Relaxed structures: K4ZnP2

In K4ZnP2, a fraction x of the P atoms was replaced by As. Every composition used one cell of 7 atoms with 2 of these sites, and the atoms and the lattice relaxed.

K4ZnP2 (R-3m), relaxed in revTPSS (VASP):
{"group": "R-3m", "cell": {"a": 5.627, "c": 26.139}, "sites": [["K", "6c", 0, 0, 0.2086], ["K", "6c", 0, 0, 0.3837], ["P", "6c", 0, 0, 0.0843], ["Zn", "3a", 0, 0, 0]]}

K4ZnAsP (R3m), relaxed in revTPSS (VASP):
{"group": "R3m", "cell": {"a": 5.68, "c": 26.526}, "sites": [["As", "3a", 0, 0, 0.0848], ["K", "3a", 0, 0, 0.2099], ["K", "3a", 0, 0, 0.3825], ["K", "3a", 0, 0, 0.6163], ["K", "3a", 0, 0, 0.7928], ["P", "3a", 0, 0, 0.9154], ["Zn", "3a", 0, 0, 0.9983]]}

K4ZnAs2 (R-3m), relaxed in revTPSS (VASP):
{"group": "R-3m", "cell": {"a": 5.731, "c": 26.902}, "sites": [["As", "6c", 0, 0, 0.0852], ["K", "6c", 0, 0, 0.2087], ["K", "6c", 0, 0, 0.3825], ["Zn", "3a", 0, 0, 0]]}
